Relaxed structures: MgLa2Pt3Zn4

In MgLa2Pt3Zn4, one Zn atom in 12 (site 1 of 3) was replaced by Al, Ag or Hg. All runs used one cell of 30 atoms, in which the atoms and the lattice relaxed.

MgLa2Pt3Zn4 (C222), relaxed in r2SCAN:
{"group": "C222", "cell": {"a": 5.787, "b": 5.793, "c": 11.759}, "sites": [["La", "4k", 0.25, 0.25, 0.2641], ["Mg", "2a", 0, 0, 0], ["Pt", "2b", 0, 0.5, 0], ["Pt", "4k", 0.25, 0.25, 0.6377], ["Zn", "2c", 0, 0.5, 0.5], ["Zn", "2d", 0, 0, 0.5], ["Zn", "4k", 0.25, 0.25, 0.859]]}

MgLa2Pt3Zn4 (C222), relaxed in PBEsol:
{"group": "C222", "cell": {"a": 5.719, "b": 5.72, "c": 11.752}, "sites": [["La", "4k", 0.25, 0.25, 0.2656], ["Mg", "2a", 0, 0, 0], ["Pt", "2b", 0, 0.5, 0], ["Pt", "4k", 0.25, 0.25, 0.6396], ["Zn", "2c", 0, 0.5, 0.5], ["Zn", "2d", 0, 0, 0.5], ["Zn", "4k", 0.25, 0.25, 0.8582]]}

MgLa2Pt3Zn4 (C222), relaxed in HSE06:
{"group": "C222", "cell": {"a": 5.78, "b": 5.784, "c": 11.948}, "sites": [["La", "4k", 0.25, 0.25, 0.2657], ["Mg", "2a", 0, 0, 0], ["Pt", "2b", 0, 0.5, 0], ["Pt", "4k", 0.25, 0.25, 0.6395], ["Zn", "2c", 0, 0.5, 0.5], ["Zn", "2d", 0, 0, 0.5], ["Zn", "4k", 0.25, 0.25, 0.8585]]}

MgLa2Pt3Zn4 (C222), relaxed in HSE03:
{"group": "C222", "cell": {"a": 5.787, "b": 5.791, "c": 11.942}, "sites": [["La", "4k", 0.25, 0.25, 0.2658], ["Mg", "2a", 0, 0, 0], ["Pt", "2b", 0, 0.5, 0], ["Pt", "4k", 0.25, 0.25, 0.6395], ["Zn", "2c", 0, 0.5, 0.5], ["Zn", "2d", 0, 0, 0.5], ["Zn", "4k", 0.25, 0.25, 0.8585]]}

Al substituting for Zn (site 1 of 3) in MgLa2Pt3Zn4 (C222), 1 in 12, relaxed in r2SCAN:
{"group": "C222", "cell": {"a": 5.804, "b": 17.443, "c": 11.707}, "sites": [["Al", "2d", 0, 0, 0.5], ["La", "4k", 0.25, 0.25, 0.2639], ["La", "8l", 0.248, 0.4157, 0.7369], ["Mg", "2b", 0, 0.5, 0], ["Mg", "4g", 0, 0.1661, 0], ["Pt", "2a", 0, 0, 0], ["Pt", "4g", 0, 0.3339, 0], ["Pt", "4k", 0.25, 0.25, 0.6388], ["Pt", "8l", 0.2426, 0.0817, 0.3657], ["Zn", "2c", 0, 0.5, 0.5], ["Zn", "4h", 0, 0.1686, 0.5], ["Zn", "4h", 0, 0.3334, 0.5], ["Zn", "4k", 0.25, 0.25, 0.8603], ["Zn", "8l", 0.2488, 0.0831, 0.1421]]}

Al substituting for Zn (site 1 of 3) in MgLa2Pt3Zn4 (C222), 1 in 12, relaxed in PBEsol:
{"group": "C222", "cell": {"a": 5.735, "b": 17.216, "c": 11.708}, "sites": [["Al", "2d", 0, 0, 0.5], ["La", "4k", 0.25, 0.25, 0.2656], ["La", "8l", 0.2474, 0.4157, 0.7361], ["Mg", "2b", 0, 0.5, 0], ["Mg", "4g", 0, 0.1664, 0], ["Pt", "2a", 0, 0, 0], ["Pt", "4g", 0, 0.3339, 0], ["Pt", "4k", 0.25, 0.25, 0.6405], ["Pt", "8l", 0.2427, 0.0817, 0.3634], ["Zn", "2c", 0, 0.5, 0.5], ["Zn", "4h", 0, 0.1686, 0.5], ["Zn", "4h", 0, 0.3337, 0.5], ["Zn", "4k", 0.25, 0.25, 0.8593], ["Zn", "8l", 0.2484, 0.0832, 0.1427]]}

Al substituting for Zn (site 1 of 3) in MgLa2Pt3Zn4 (C222), 1 in 12, relaxed in HSE06:
{"group": "C222", "cell": {"a": 5.8, "b": 17.426, "c": 11.871}, "sites": [["Al", "2d", 0, 0, 0.5], ["La", "4k", 0.25, 0.25, 0.2656], ["La", "8l", 0.2479, 0.4157, 0.735], ["Mg", "2b", 0, 0.5, 0], ["Mg", "4g", 0, 0.1659, 0], ["Pt", "2a", 0, 0, 0], ["Pt", "4g", 0, 0.334, 0], ["Pt", "4k", 0.25, 0.25, 0.6403], ["Pt", "8l", 0.2411, 0.0812, 0.3647], ["Zn", "2c", 0, 0.5, 0.5], ["Zn", "4h", 0, 0.1687, 0.5], ["Zn", "4h", 0, 0.3337, 0.5], ["Zn", "4k", 0.25, 0.25, 0.8598], ["Zn", "8l", 0.2486, 0.083, 0.1429]]}

Ag substituting for Zn (site 1 of 3) in MgLa2Pt3Zn4 (C222), 1 in 12, relaxed in r2SCAN:
{"group": "C222", "cell": {"a": 5.771, "b": 17.336, "c": 11.892}, "sites": [["Ag", "2d", 0, 0, 0.5], ["La", "4k", 0.25, 0.25, 0.2632], ["La", "8l", 0.2472, 0.0826, 0.7368], ["Mg", "2b", 0, 0.5, 0], ["Mg", "4g", 0, 0.1676, 0], ["Pt", "2a", 0, 0, 0], ["Pt", "4g", 0, 0.3325, 0], ["Pt", "4k", 0.25, 0.25, 0.6373], ["Pt", "8l", 0.2357, 0.4132, 0.3553], ["Zn", "2c", 0, 0.5, 0.5], ["Zn", "4h", 0, 0.1646, 0.5], ["Zn", "4h", 0, 0.3327, 0.5], ["Zn", "4k", 0.25, 0.25, 0.8578], ["Zn", "8l", 0.2485, 0.4162, 0.1386]]}

Ag substituting for Zn (site 1 of 3) in MgLa2Pt3Zn4 (C222), 1 in 12, relaxed in PBEsol:
{"group": "C222", "cell": {"a": 5.696, "b": 17.103, "c": 11.901}, "sites": [["Ag", "2d", 0, 0, 0.5], ["La", "4k", 0.25, 0.25, 0.2638], ["La", "8l", 0.2462, 0.0825, 0.735], ["Mg", "2b", 0, 0.5, 0], ["Mg", "4g", 0, 0.1672, 0], ["Pt", "2a", 0, 0, 0], ["Pt", "4g", 0, 0.3326, 0], ["Pt", "4k", 0.25, 0.25, 0.6399], ["Pt", "8l", 0.2362, 0.4133, 0.354], ["Zn", "2c", 0, 0.5, 0.5], ["Zn", "4h", 0, 0.1647, 0.5], ["Zn", "4h", 0, 0.3323, 0.5], ["Zn", "4k", 0.25, 0.25, 0.8573], ["Zn", "8l", 0.2481, 0.4163, 0.1398]]}

Ag substituting for Zn (site 1 of 3) in MgLa2Pt3Zn4 (C222), 1 in 12, relaxed in HSE06:
{"group": "C222", "cell": {"a": 5.754, "b": 17.297, "c": 12.104}, "sites": [["Ag", "2d", 0, 0, 0.5], ["La", "4k", 0.25, 0.25, 0.2642], ["La", "8l", 0.2468, 0.0824, 0.7351], ["Mg", "2b", 0, 0.5, 0], ["Mg", "4g", 0, 0.1674, 0], ["Pt", "2a", 0, 0, 0], ["Pt", "4g", 0, 0.3326, 0], ["Pt", "4k", 0.25, 0.25, 0.6398], ["Pt", "8l", 0.2363, 0.4132, 0.3536], ["Zn", "2c", 0, 0.5, 0.5], ["Zn", "4h", 0, 0.1649, 0.5], ["Zn", "4h", 0, 0.3326, 0.5], ["Zn", "4k", 0.25, 0.25, 0.8574], ["Zn", "8l", 0.2481, 0.4162, 0.1394]]}

Hg substituting for Zn (site 1 of 3) in MgLa2Pt3Zn4 (C222), 1 in 12, relaxed in r2SCAN:
{"group": "C222", "cell": {"a": 5.787, "b": 17.36, "c": 11.919}, "sites": [["Hg", "2d", 0, 0, 0.5], ["La", "4k", 0.25, 0.25, 0.2619], ["La", "8l", 0.248, 0.0831, 0.7379], ["Mg", "2b", 0, 0.5, 0], ["Mg", "4g", 0, 0.1674, 0], ["Pt", "2a", 0, 0, 0], ["Pt", "4g", 0, 0.3327, 0], ["Pt", "4k", 0.25, 0.25, 0.6394], ["Pt", "8l", 0.2337, 0.412, 0.3542], ["Zn", "2c", 0, 0.5, 0.5], ["Zn", "4h", 0, 0.1681, 0.5], ["Zn", "4h", 0, 0.3323, 0.5], ["Zn", "4k", 0.25, 0.25, 0.8588], ["Zn", "8l", 0.2487, 0.4163, 0.1382]]}

Hg substituting for Zn (site 1 of 3) in MgLa2Pt3Zn4 (C222), 1 in 12, relaxed in PBEsol:
{"group": "C222", "cell": {"a": 5.712, "b": 17.121, "c": 11.933}, "sites": [["Hg", "2d", 0, 0, 0.5], ["La", "4k", 0.25, 0.25, 0.2625], ["La", "8l", 0.2467, 0.0829, 0.7363], ["Mg", "2b", 0, 0.5, 0], ["Mg", "4g", 0, 0.167, 0], ["Pt", "2a", 0, 0, 0], ["Pt", "4g", 0, 0.3327, 0], ["Pt", "4k", 0.25, 0.25, 0.6418], ["Pt", "8l", 0.2343, 0.4121, 0.3527], ["Zn", "2c", 0, 0.5, 0.5], ["Zn", "4h", 0, 0.1681, 0.5], ["Zn", "4h", 0, 0.3321, 0.5], ["Zn", "4k", 0.25, 0.25, 0.8582], ["Zn", "8l", 0.2481, 0.4165, 0.1393]]}

Hg substituting for Zn (site 1 of 3) in MgLa2Pt3Zn4 (C222), 1 in 12, relaxed in HSE06:
{"group": "C222", "cell": {"a": 5.77, "b": 17.285, "c": 12.147}, "sites": [["Hg", "2d", 0, 0, 0.5], ["La", "4k", 0.25, 0.25, 0.2633], ["La", "8l", 0.2474, 0.0829, 0.7364], ["Mg", "2b", 0, 0.5, 0], ["Mg", "4g", 0, 0.1673, 0], ["Pt", "2a", 0, 0, 0], ["Pt", "4g", 0, 0.3326, 0], ["Pt", "4k", 0.25, 0.25, 0.6416], ["Pt", "8l", 0.2355, 0.4127, 0.3522], ["Zn", "2c", 0, 0.5, 0.5], ["Zn", "4h", 0, 0.1682, 0.5], ["Zn", "4h", 0, 0.3328, 0.5], ["Zn", "4k", 0.25, 0.25, 0.8582], ["Zn", "8l", 0.2482, 0.4162, 0.139]]}

Hg substituting for Zn (site 1 of 3) in MgLa2Pt3Zn4 (C222), 1 in 12, relaxed in HSE03:
{"group": "C222", "cell": {"a": 5.778, "b": 17.314, "c": 12.134}, "sites": [["Hg", "2d", 0, 0, 0.5], ["La", "4k", 0.25, 0.25, 0.2633], ["La", "8l", 0.2475, 0.0829, 0.7363], ["Mg", "2b", 0, 0.5, 0], ["Mg", "4g", 0, 0.1673, 0], ["Pt", "2a", 0, 0, 0], ["Pt", "4g", 0, 0.3327, 0], ["Pt", "4k", 0.25, 0.25, 0.6416], ["Pt", "8l", 0.2354, 0.4126, 0.3524], ["Zn", "2c", 0, 0.5, 0.5], ["Zn", "4h", 0, 0.1682, 0.5], ["Zn", "4h", 0, 0.3327, 0.5], ["Zn", "4k", 0.25, 0.25, 0.8583], ["Zn", "8l", 0.2482, 0.4162, 0.139]]}
